Relaxed structures: PdGe

Films of PdGe were cut with (001) or (100) faces. Each has the bulk's composition, and bare surfaces. The in-plane lattice was held at the bulk's, and all atoms relaxed.

The (100) surface of PdGe (Pnma), 8.6 Å film, relaxed in PBEsol (Quantum ESPRESSO):
12
Lattice="3.5224 0 0 0 6.2305 0 0 0 20.8915" pbc="T T F"
Ge 2.642 5.682 6.597
Pd 2.642 1.847 7.568
Pd 0.881 4.224 7.623
Ge 0.881 0.46 8.549
Ge 2.642 3.559 9.387
Pd 2.642 1.143 10.43
Pd 0.881 5.087 10.461
Ge 0.881 2.671 11.505
Ge 2.642 5.77 12.343
Pd 2.642 2.006 13.268
Pd 0.881 4.384 13.324
Ge 0.881 0.548 14.294
